Relaxed structures: GeZnO2

In GeZnO2, every Ge atom was replaced by Cu or Cd. Each began in the structure of GeZnO2, and the atoms and the lattice relaxed within its symmetry.

GeZnO2 (P4/nmm), unstable to distortion according to a learned potential, relaxed in PBEsol (VASP):
{"group": "P4/nmm", "origin": 2, "cell": {"a": 3.81, "c": 8.039}, "sites": [["Ge", "2c", 0.25, 0.25, 0.6136], ["O", "2a", 0.25, 0.75, 0], ["O", "2b", 0.25, 0.75, 0.5], ["Zn", "2c", 0.25, 0.25, 0.9319]]}

CdZnO2 (P4/nmm), unstable to distortion according to a learned potential, relaxed in PBEsol (VASP):
{"group": "P4/nmm", "origin": 2, "cell": {"a": 4.076, "c": 6.907}, "sites": [["Cd", "2c", 0.25, 0.25, 0.6103], ["O", "2a", 0.25, 0.75, 0], ["O", "2b", 0.25, 0.75, 0.5], ["Zn", "2c", 0.25, 0.25, 0.0435]]}

CdZnO2 (P4/nmm), held on the lattice of GeZnO2, relaxed in PBEsol (VASP):
{"group": "P4/nmm", "origin": 2, "cell": {"a": 3.81, "c": 8.039}, "sites": [["Cd", "2c", 0.25, 0.25, 0.6199], ["O", "2a", 0.25, 0.75, 0], ["O", "2b", 0.25, 0.75, 0.5], ["Zn", "2c", 0.25, 0.25, 0.9515]]}
